Relaxed structures: InGaAlP3

One point defect at a time was put into InGaAlP3: Ga-on-Al antisite; Ga-on-P antisite (next to 1 Al and 3 Ga); P-on-Ga antisite. The perfect cell has 24 atoms. Its lattice was held, and the atoms relaxed.

A neutral Ga-on-Al antisite in InGaAlP3 (P3m1), 24-atom cell, relaxed in PBE (VASP):
{"group": "P3m1", "cell": {"a": 7.992, "c": 9.807}, "sites": [["Al", "3d", 0.5001, 0.0002, 0.3271], ["Ga", "1a", 0, 0, 0.3262], ["Ga", "1b", "1/3", "2/3", 0.0069], ["Ga", "3d", 0.3337, 0.1669, 0.0067], ["In", "1c", "2/3", "1/3", 0.6648], ["In", "3d", 0.1667, 0.3334, 0.665], ["P", "1a", 0, 0, 0.0831], ["P", "1b", "1/3", "2/3", 0.7651], ["P", "1c", "2/3", "1/3", 0.4022], ["P", "3d", 0.1671, 0.3343, 0.4026], ["P", "3d", 0.3333, 0.1667, 0.7648], ["P", "3d", 0.5, 0, 0.0844]]}

A neutral Ga-on-P antisite (next to 1 Al and 3 Ga) in InGaAlP3 (P3m1), 24-atom cell, relaxed in PBE (VASP):
{"group": "P3m1", "cell": {"a": 7.992, "c": 9.807}, "sites": [["Al", "1a", 0, 0, 0.3416], ["Al", "3d", 0.0015, 0.5008, 0.3274], ["Ga", "1a", 0, 0, 0.0921], ["Ga", "1b", "1/3", "2/3", 0.0085], ["Ga", "3d", 0.3422, 0.1711, 0], ["In", "1c", "2/3", "1/3", 0.6522], ["In", "3d", 0.1683, 0.3367, 0.6675], ["P", "1b", "1/3", "2/3", 0.7704], ["P", "1c", "2/3", "1/3", 0.3936], ["P", "3d", 0.0006, 0.5003, 0.0843], ["P", "3d", 0.1685, 0.3369, 0.407], ["P", "3d", 0.3387, 0.1693, 0.761]]}

A neutral P-on-Ga antisite in InGaAlP3 (P3m1), 24-atom cell, relaxed in PBE (VASP):
{"group": "P3m1", "cell": {"a": 7.992, "c": 9.807}, "sites": [["Al", "1c", "2/3", "1/3", 0.3287], ["Al", "3d", 0.1663, 0.3326, 0.3245], ["Ga", "3d", 0.5004, 0.0008, 0.0046], ["In", "1b", "1/3", "2/3", 0.6613], ["In", "3d", 0.331, 0.1655, 0.667], ["P", "1a", 0, 0, 0.0167], ["P", "1a", 0, 0, 0.782], ["P", "1b", "1/3", "2/3", 0.3986], ["P", "1c", "2/3", "1/3", 0.0845], ["P", "3d", 0.0012, 0.5006, 0.7633], ["P", "3d", 0.1694, 0.3388, 0.0808], ["P", "3d", 0.3311, 0.1656, 0.4024]]}
